Relaxed structures: HfZrO4

Biaxial strain was applied to HfZrO4 in the (001) plane. Positive strain is tensile. The atoms and the rest of the lattice relaxed, so that the only stress is the imposed one.

HfZrO4 (P-4m2), -1.5% biaxial strain in the (001) plane, relaxed in LDA (VASP):
{"group": "P-4m2", "cell": {"a": 3.492, "c": 5.131}, "sites": [["Hf", "1a", 0, 0, 0], ["O", "2g", 0, 0.5, 0.2889], ["O", "2g", 0, 0.5, 0.7935], ["Zr", "1c", 0.5, 0.5, 0.5]]}

HfZrO4 (P-4m2), -0.75% biaxial strain in the (001) plane, relaxed in LDA (VASP):
{"group": "P-4m2", "cell": {"a": 3.518, "c": 5.112}, "sites": [["Hf", "1a", 0, 0, 0], ["O", "2g", 0, 0.5, 0.2895], ["O", "2g", 0, 0.5, 0.7941], ["Zr", "1c", 0.5, 0.5, 0.5]]}

HfZrO4 (P-4m2), +0.75% biaxial strain in the (001) plane, relaxed in LDA (VASP):
{"group": "P-4m2", "cell": {"a": 3.571, "c": 5.08}, "sites": [["Hf", "1a", 0, 0, 0], ["O", "2g", 0, 0.5, 0.2917], ["O", "2g", 0, 0.5, 0.7962], ["Zr", "1c", 0.5, 0.5, 0.5]]}

HfZrO4 (P-4m2), +1.5% biaxial strain in the (001) plane, relaxed in LDA (VASP):
{"group": "P-4m2", "cell": {"a": 3.598, "c": 5.065}, "sites": [["Hf", "1a", 0, 0, 0], ["O", "2g", 0, 0.5, 0.293], ["O", "2g", 0, 0.5, 0.7974], ["Zr", "1c", 0.5, 0.5, 0.5]]}

HfZrO4 (P-4m2), +1.5% biaxial strain in the (001) plane, other dimensions held, relaxed in LDA (VASP):
{"group": "P-4m2", "cell": {"a": 3.598, "c": 5.095}, "sites": [["Hf", "1a", 0, 0, 0], ["O", "2g", 0, 0.5, 0.2948], ["O", "2g", 0, 0.5, 0.7993], ["Zr", "1c", 0.5, 0.5, 0.5]]}
